Relaxed structures: Bi2BrI5

One point defect at a time was put into Bi2BrI5: Br-on-I antisite (site 1 of 3); Br interstitial; Bi interstitial. The perfect cell has 24 atoms. Its lattice was held, and the atoms relaxed.

A neutral Br-on-I antisite (site 1 of 3) in Bi2BrI5 (Cm), 24-atom cell, relaxed in PBE+D3(BJ):
24
Lattice="-7.4696 0 6.8364 3.784 -6.4202 6.8882 3.784 6.4202 6.8882" pbc="T T T"
I -1.199 2.107 5.045
I -1.196 -2.091 5.053
I 2.579 4.347 5.085
Br 2.455 -4.185 5.205
Br -4.868 -0.019 5.187
Br 2.625 0 5.212
Bi 3.742 -2.145 6.847
I 1.23 -2.1 8.647
I 1.244 2.12 8.626
I -2.498 0.001 8.682
I -1.202 -2.13 11.907
I -1.159 2.088 11.924
Br 2.703 0.015 12.071
Bi 0.052 -4.298 13.702
Bi 3.816 -2.119 13.719
Bi -3.692 2.118 13.69
Bi 3.826 2.139 13.726
Bi 0.064 4.284 13.714
I -2.493 -4.326 15.462
I 1.273 -2.112 15.485
I -2.478 -0.039 15.539
I 1.305 2.1 15.497
I -2.441 4.241 15.528
I 5.06 0.005 15.577

A neutral Br interstitial in Bi2BrI5 (Cm), 24-atom cell, relaxed in PBE+D3(BJ):
25
Lattice="-7.4696 0 6.8364 3.784 -6.4202 6.8882 3.784 6.4202 6.8882" pbc="T T T"
I 2.591 4.207 5.009
I 2.507 -4.285 5.127
I -1.247 -2.227 5.05
Br -4.77 -0.093 5.119
Br 2.708 -0.008 5.229
Br -0.62 1.174 6.161
Bi -3.564 2.022 6.699
Bi 0.036 4.08 6.72
Bi 3.75 -2.107 6.918
I 0.856 -1.486 8.317
I -2.82 -0.017 8.884
I 1.452 2.363 8.852
I 2.04 -3.28 10.834
I -1.322 -2.105 12
I -1.126 2.046 11.962
Br 2.729 0.115 12.18
Bi -3.647 2.105 13.74
Bi 3.786 2.12 13.811
Bi 0.061 4.239 13.765
I -2.302 -4.353 15.34
I 1.318 -2.188 15.402
I 5.016 -0.167 15.469
I -2.481 4.315 15.484
I -2.441 -0.014 15.624
I 1.253 2.07 15.584

A neutral Bi interstitial in Bi2BrI5 (Cm), 24-atom cell, spin-polarized, relaxed in PBE+D3(BJ):
25
Lattice="-7.4696 0 6.8364 3.784 -6.4202 6.8882 3.784 6.4202 6.8882" pbc="T T T"
I 2.669 -4.333 5.201
I 2.669 4.333 5.201
Br -4.813 0 5.25
Br 0.683 0 5.289
Bi 0.107 -4.31 6.908
Bi 0.107 4.31 6.908
I -2.096 0 8.399
I 1.236 -1.975 8.555
I 1.236 1.975 8.555
Bi -4.311 0 11.32
I 2.345 -3.775 11.732
I 2.345 3.775 11.732
I -1.154 -2.052 11.961
I -1.154 2.052 11.961
Br 2.783 0 12.174
Bi -3.647 -2.003 13.739
Bi -3.647 2.003 13.739
Bi 0.069 -4.248 13.764
Bi 0.069 4.248 13.764
I 1.341 -2.115 15.573
I 1.341 2.115 15.573
I -2.259 -4.364 15.689
I -2.364 0 15.665
I 5.148 0 15.683
I -2.259 4.364 15.689
